Relaxed structures: CaLa2HfO6

In CaLa2HfO6, one Ca atom in 4 was replaced by Na or Ag. All runs used one cell of 40 atoms, in which the atoms and the lattice relaxed.

CaLa2HfO6 (P21/c), relaxed in r2SCAN:
{"group": "P2_1/c", "cell": {"a": 5.784, "b": 6.002, "c": 10.135, "beta": 124.62}, "sites": [["Ca", "2a", 0, 0, 0], ["Hf", "2d", 0.5, 0, 0.5], ["La", "4e", 0.2317, 0.5512, 0.2469], ["O", "4e", 0.1504, 0.6833, 0.9423], ["O", "4e", 0.2502, 0.212, 0.9302], ["O", "4e", 0.3859, 0.5533, 0.7655]]}

Na substituting for Ca in CaLa2HfO6 (P21/c), 1 in 4, spin-polarized, relaxed in r2SCAN:
40
Lattice="-5.7738 6.0184 -0.0256 -5.7693 -6.0142 0.002 0.0513 -0.0194 8.3282" pbc="T T T"
Hf -2.885 -3.007 0.001
Ca -5.772 0.002 -0.012
Ca 0 0 0
Hf -2.887 3.009 -0.013
O -6.985 -4.125 0.502
O -6.99 1.891 0.505
O -7.598 -1.301 0.62
O -1.85 -1.283 0.625
O -3.606 -3.35 1.948
O -3.601 2.661 1.906
La -5.905 -2.688 2.108
La -8.559 0.303 2.116
La -5.828 3.306 2.058
O -10.844 -0.343 2.184
O -5.074 -0.316 2.194
La -2.784 0.375 2.179
O -6.762 -4.306 3.581
O -6.765 1.753 3.608
O -7.454 -1.063 3.698
O -1.689 -1.089 3.734
Ca -2.859 -3.017 4.165
Hf -5.746 -0.008 4.152
Hf 0.026 -0.01 4.164
Na -2.861 2.999 4.151
O -4.038 1.048 4.607
O -9.802 1.074 4.57
O -4.727 -1.768 4.696
O -4.729 4.291 4.724
La -8.708 -0.39 6.125
O -6.418 0.301 6.11
O -0.647 0.327 6.121
La -5.664 -3.321 6.247
La -2.932 -0.318 6.188
La -5.587 2.673 6.197
O -7.891 -2.676 6.399
O -7.886 3.334 6.357
O -9.641 1.268 7.68
O -3.894 1.285 7.685
O -4.502 -1.906 7.8
O -4.507 4.11 7.803

Na substituting for Ca in CaLa2HfO6 (P21/c), 1 in 4, spin-polarized, relaxed in PBEsol:
40
Lattice="-5.7347 5.9816 -0.0279 -5.7314 -5.9785 0.0008 0.0535 -0.0202 8.2833" pbc="T T T"
Hf -2.866 -2.989 0
Ca -5.733 0.002 -0.014
Ca 0 0 0
Hf -2.867 2.991 -0.014
O -6.937 -4.107 0.507
O -6.946 1.868 0.51
O -7.537 -1.296 0.639
O -1.823 -1.282 0.643
O -3.595 -3.34 1.938
O -3.596 2.626 1.89
La -5.799 3.294 2.038
La -5.87 -2.67 2.094
La -8.496 0.308 2.108
O -10.758 -0.355 2.165
O -5.022 -0.332 2.18
La -2.756 0.374 2.169
O -6.726 -4.287 3.539
O -6.727 1.739 3.566
O -7.404 -1.064 3.668
O -1.68 -1.089 3.709
Ca -2.839 -2.999 4.142
Hf -5.706 -0.009 4.128
Hf 0.027 -0.01 4.142
Na -2.841 2.981 4.128
O -9.732 1.072 4.547
O -4.008 1.047 4.588
O -4.685 -1.756 4.69
O -4.686 4.269 4.717
La -8.656 -0.391 6.087
La -2.917 -0.325 6.148
O -6.391 0.315 6.076
O -0.654 0.338 6.091
La -5.614 -3.311 6.219
La -5.542 2.653 6.162
O -7.817 3.323 6.318
O -7.816 -2.643 6.366
O -9.589 1.265 7.613
O -3.875 1.279 7.617
O -4.467 -1.885 7.746
O -4.475 4.09 7.749

Na substituting for Ca in CaLa2HfO6 (P21/c), 1 in 4, spin-polarized, relaxed in HSE06:
40
Lattice="-5.7523 5.9973 -0.0297 -5.7732 -6.0175 -0.0085 0.0616 -0.0148 8.366" pbc="T T T"
Hf -2.887 -3.009 -0.004
Ca -5.763 -0.01 -0.019
Ca 0 0 0
Hf -2.876 2.999 -0.015
O -6.979 -4.135 0.507
O -6.987 1.854 0.508
O -7.581 -1.322 0.65
O -1.832 -1.303 0.657
O -3.635 -3.362 1.939
O -3.625 2.617 1.886
La -5.834 3.264 2.033
La -5.906 -2.672 2.08
La -8.503 0.298 2.131
O -10.82 -0.363 2.207
O -5.059 -0.357 2.203
La -2.797 0.345 2.17
O -6.763 -4.32 3.577
O -6.765 1.721 3.57
O -7.428 -1.08 3.705
O -1.677 -1.083 3.745
Ca -2.856 -3.016 4.179
Hf -5.732 -0.017 4.164
Hf 0.031 -0.007 4.183
Na -2.845 2.991 4.168
O -9.787 1.048 4.582
O -4.036 1.045 4.622
O -4.699 -1.756 4.758
O -4.701 4.285 4.751
O -6.405 0.322 6.125
O -0.644 0.328 6.12
La -8.667 -0.38 6.158
La -2.961 -0.333 6.197
La -5.558 2.637 6.248
La -5.63 -3.299 6.295
O -7.839 -2.652 6.442
O -7.829 3.327 6.389
O -9.632 1.268 7.67
O -3.883 1.287 7.678
O -4.476 -1.889 7.82
O -4.485 4.1 7.821

Ag substituting for Ca in CaLa2HfO6 (P21/c), 1 in 4, spin-polarized, relaxed in r2SCAN:
40
Lattice="-5.7483 5.9639 -0.0213 -5.7525 -5.968 -0.0104 0.0568 -0.0073 8.4349" pbc="T T T"
Hf -2.876 -2.984 -0.005
Ca -5.75 -0.002 -0.016
Ca 0 0 0
Hf -2.874 2.982 -0.011
O -6.988 -4.126 0.541
O -6.953 1.868 0.488
O -1.835 -1.272 0.618
O -7.566 -1.304 0.686
O -3.671 2.586 1.854
O -3.573 -3.309 1.961
La -5.865 -2.684 2.082
La -8.534 0.299 2.133
La -5.849 3.275 2.077
O -10.829 -0.29 2.216
O -5.07 -0.339 2.239
La -2.776 0.332 2.166
O -6.798 1.676 3.596
O -6.813 -4.241 3.666
O -7.417 -1.147 3.778
O -1.653 -1.101 3.762
Ca -2.848 -2.988 4.212
Hf -5.722 -0.006 4.202
Hf 0.028 -0.004 4.217
Ag -2.846 2.978 4.207
O -9.791 1.09 4.641
O -4.027 1.136 4.625
O -4.631 4.229 4.737
O -4.646 -1.688 4.807
La -8.668 -0.344 6.237
O -6.374 0.328 6.164
O -0.615 0.279 6.187
La -5.595 -3.287 6.326
La -2.91 -0.31 6.27
La -5.579 2.672 6.321
O -7.871 3.298 6.442
O -7.773 -2.597 6.549
O -3.878 1.292 7.718
O -9.608 1.26 7.785
O -4.491 -1.879 7.915
O -4.456 4.115 7.862

Ag substituting for Ca in CaLa2HfO6 (P21/c), 1 in 4, spin-polarized, relaxed in PBEsol:
40
Lattice="-5.7129 5.93 -0.0257 -5.7129 -5.9301 -0.0096 0.0592 -0.0111 8.3875" pbc="T T T"
Hf -2.856 -2.965 -0.005
Ca -5.713 0 -0.018
Ca 0 0 0
Hf -2.856 2.965 -0.013
O -6.918 1.843 0.502
O -6.947 -4.112 0.556
O -1.808 -1.272 0.644
O -7.503 -1.3 0.703
O -3.666 2.559 1.84
O -3.568 -3.302 1.95
La -5.836 -2.663 2.075
La -8.469 0.307 2.124
La -5.824 3.266 2.062
O -5.024 -0.351 2.223
O -10.744 -0.294 2.197
La -2.753 0.339 2.162
O -6.772 -4.219 3.639
O -6.764 1.665 3.556
O -1.645 -1.103 3.733
O -7.367 -1.145 3.755
Ca -2.827 -2.971 4.189
Hf -5.683 -0.006 4.176
Hf 0.03 -0.006 4.194
Ag -2.827 2.959 4.181
O -9.722 1.092 4.62
O -4 1.134 4.597
O -4.594 4.208 4.713
O -4.603 -1.676 4.796
O -6.343 0.34 6.129
La -8.614 -0.35 6.19
La -2.897 -0.318 6.228
O -0.623 0.283 6.156
La -5.543 -3.277 6.29
La -5.531 2.652 6.278
O -7.799 3.291 6.402
O -7.7 -2.57 6.512
O -3.863 1.289 7.649
O -9.558 1.26 7.708
O -4.419 4.101 7.796
O -4.449 -1.855 7.85

Ag substituting for Ca in CaLa2HfO6 (P21/c), 1 in 4, spin-polarized, relaxed in HSE06:
40
Lattice="-5.7299 5.9435 -0.0225 -5.7374 -5.9509 -0.0119 0.0585 -0.007 8.4843" pbc="T T T"
Hf -2.869 -2.975 -0.006
Ca -5.734 -0.004 -0.017
Ca 0 0 0
Hf -2.865 2.972 -0.011
O -6.946 1.845 0.506
O -6.983 -4.13 0.566
O -7.536 -1.314 0.724
O -1.816 -1.284 0.657
O -3.69 2.554 1.837
O -3.584 -3.32 1.957
La -5.862 -2.683 2.095
La -5.848 3.26 2.084
O -10.784 -0.307 2.24
La -8.499 0.292 2.156
La -2.76 0.33 2.185
O -5.041 -0.361 2.268
O -6.79 1.656 3.589
O -6.817 -4.233 3.667
O -7.392 -1.164 3.799
O -1.641 -1.107 3.777
Ca -2.839 -2.979 4.236
Hf -5.704 -0.007 4.225
Hf 0.029 -0.004 4.242
Ag -2.836 2.968 4.231
O -9.768 1.093 4.673
O -4.017 1.15 4.651
O -4.591 4.219 4.783
O -4.618 -1.671 4.861
O -6.368 0.346 6.182
O -0.625 0.293 6.21
La -8.648 -0.344 6.265
La -2.909 -0.306 6.294
La -5.561 -3.274 6.366
La -5.547 2.669 6.355
O -7.825 3.305 6.493
O -7.719 -2.568 6.613
O -3.873 1.3 7.726
O -9.592 1.27 7.793
O -4.463 -1.859 7.944
O -4.426 4.116 7.884
